Cubic Na3SbTe4 from first principles

Na3SbTe4 was modelled from Na3SbS4 (I-43m) by replacing S by Te.

Method
VASP relaxed the cell in PBEsol, with PBE PAW potentials (Na_pv, Sb, Te), a 520 eV cutoff, Gaussian smearing of 0.02 eV. That geometry also served for the hybrid HSE06 (VASP). A copy was also relaxed with the machine-learned potential SevenNet-l3i5+D3(BJ) and r2SCAN (VASP).

Computing times, on virtual CPUs of a shared Intel Xeon server
Method | k-points | One run
PBEsol (VASP) | 5×5×5 | 58 s on 1 CPU
r2SCAN (VASP) | 5×5×5 | 2.1 min on 1 CPU
HSE06 (VASP) | 3×3×3 | 3.5 min on 2 CPUs
SevenNet-l3i5+D3(BJ) | n/a | under 1 s on 1 CPU
One run is the wall time to compute the 8-atom cell from scratch, at fixed geometry with those k-points, plus any analysis of its bands, orbitals and charges, which differs between methods.

Spin-orbit coupling is left out of the properties listed below, though the crystal holds Sb and Te.

Structure
{"space_group": "I-43m (No. 217)", "abc_angstrom": [7.898, 7.898, 7.898], "angles": [90, 90, 90], "sites": [["Na", "6b", 0, 0, 0.5], ["Te", "8c", 0.2987, 0.2987, 0.2987], ["Sb", "2a", 0, 0, 0]]}

Sb has 4 Te at 2.75 Å.

Stability
At 0 K, PBEsol finds no imaginary vibration at the zone centre, though SevenNet-l3i5+D3(BJ) finds a vibration that is very soft or unstable.

Properties
Property | PBEsol | HSE06 | SevenNet-l3i5+D3(BJ) | r2SCAN
Band gap (eV) | 0.00 | 0.20 | n/a | 0.13
Formation energy (eV/atom) | −0.481 | n/a | −0.561 | −0.653
Volume per atom (Å³) | 30.79 | n/a | 29.38 | 32.85
Bulk modulus (GPa) | 19 | n/a | 14 | n/a
Shear modulus (GPa) | 6 | n/a | 1 | n/a
Debye temperature from elasticity (K) | 117 | n/a | 55 | n/a
Highest TO phonon at Γ (cm⁻¹) | 186 | n/a | 168 | n/a

It has no band gap in PBEsol.